Computed properties of Hg4PbSiP4 (Amm2)

Hg4PbSiP4 was derived from Au2PbP2 (Cmcm) by replacing 50% of the Pb by Si in an ordered pattern, then replacing Au by Hg.

We optimised the atoms and lattice with plane-wave PBEsol in VASP, keeping the symmetry. For comparison we relaxed it with the machine-learned potential PET-OMAD-S.

Computing times, on virtual CPUs of a shared server
Method | k-points | One run
PBEsol (VASP) | 10×10×3 | 2.5 min on 4 CPUs
r2SCAN (VASP) | 10×10×3 | 6.5 min on 6 CPUs
PET-OMAD-S | n/a | under 1 s on 1 CPU
One run is the wall time to compute the 10-atom cell from scratch, at fixed geometry with those k-points, plus any analysis of its bands, orbitals and charges, which differs between methods.

An atom moved by 2.1 Å as the cell relaxed, so its bonds may not be those that it was built with. The cell's proportions changed by 52% as it relaxed. A machine-learned potential finds that this structure, once disturbed, distorts and gains at least 75 meV per atom. The density of states is a broadened average over interpolated bands, and can be 20% or more from the value at the Fermi level itself. The formation energy's elemental references include orthorhombic P. A review of the runs doubts the volume per atom, formation energy and density of states, as the cell's symmetry or starting geometry may have kept it from a lower structure.

The crystal is orthorhombic (Amm2). Its primitive cell in JSON:
{"lattice_angstrom": [[1.61, -7.5916, 0.0], [1.61, 7.5916, 0.0], [0.0, 0.0, 9.5166]], "species": ["P", "P", "P", "P", "Hg", "Hg", "Hg", "Hg", "Si", "Pb"], "fractional": [[0.7818, 0.2182, 0.0517], [0.2209, 0.7791, 0.5651], [0.2209, 0.7791, 0.9349], [0.7818, 0.2182, 0.4483], [0.9665, 0.0335, 0.477], [0.6614, 0.3386, 0.25], [0.9665, 0.0335, 0.023], [0.3543, 0.6457, 0.75], [0.4983, 0.5017, 0.25], [0.5477, 0.4523, 0.75]]}

Method | Formation energy (eV/atom) | Volume per atom (Å³) | Density of states at E_F (states/eV per atom)
PBEsol | 0.178 | 23.26 | 0.30
PET-OMAD-S | 0.188 | 23.05 | n/a

It has no band gap in PBEsol. With 13×13×4 k-points in place of 10×10×3, PBEsol gives a density of states at E_F of 0.34 states/eV per atom.

At 0 K, PET-OMAD-S finds it unstable, with imaginary vibration at the zone centre (down to 38i cm⁻¹). In PBEsol it is unstable against its elements.